WZr3Se8 (Pmm2)

WZr3Se8 was built from WMo3Te8 (Pmm2; itself made from MoTe2 by substitution) by replacing Te by Se, then replacing Mo by Zr.

VASP relaxed the cell in rev-vdW-DF2, with PBE PAW potentials (Se, Zr_sv, W_sv), a 450 eV cutoff, Gaussian smearing of 0.1 eV. That geometry also served for r2SCAN (VASP).

Computing times, on virtual CPUs of a shared server
Method | k-points | One run
rev-vdW-DF2 (VASP) | 9×3×5 | 2.9 min on 12 CPUs
r2SCAN (VASP) | 9×3×5 | 3.6 min on 8 CPUs
One run is the wall time to compute the 12-atom cell from scratch, at fixed geometry with those k-points, plus any analysis of its bands, orbitals and charges, which differs between methods.

The density of states is a broadened average over interpolated bands, and can be 20% or more from the value at the Fermi level itself.

data_WZr3Se8
_symmetry_space_group_name_H-M 'Pmm2'
_symmetry_Int_Tables_number 25
_cell_length_a 3.569
_cell_length_b 12.83
_cell_length_c 6.238
_cell_angle_alpha 90
_cell_angle_beta 90
_cell_angle_gamma 90
loop_
_atom_site_label
_atom_site_fract_x
_atom_site_fract_y
_atom_site_fract_z
Zr1 0 0 0.6665
Zr2 0.5 0 0.1663
Zr3 0 0.5 0.3169
Se1 0 0.3752 0.6821
Se2 0.5 0.1338 0.8338
Se3 0.5 0.3664 0.153
Se4 0 0.1339 0.3346
W1 0.5 0.5 0.8433

Property | Method and value
Formation energy (eV/atom) | rev-vdW-DF2 gives −0.988
Volume per atom (Å³) | rev-vdW-DF2 gives 23.80
Density of states within 0.4 eV of E_F (states/eV per atom) | rev-vdW-DF2 gives 0.49, r2SCAN gives 0.38

It has no band gap in rev-vdW-DF2, and the states at the Fermi level are mainly W d, Zr d and Se p.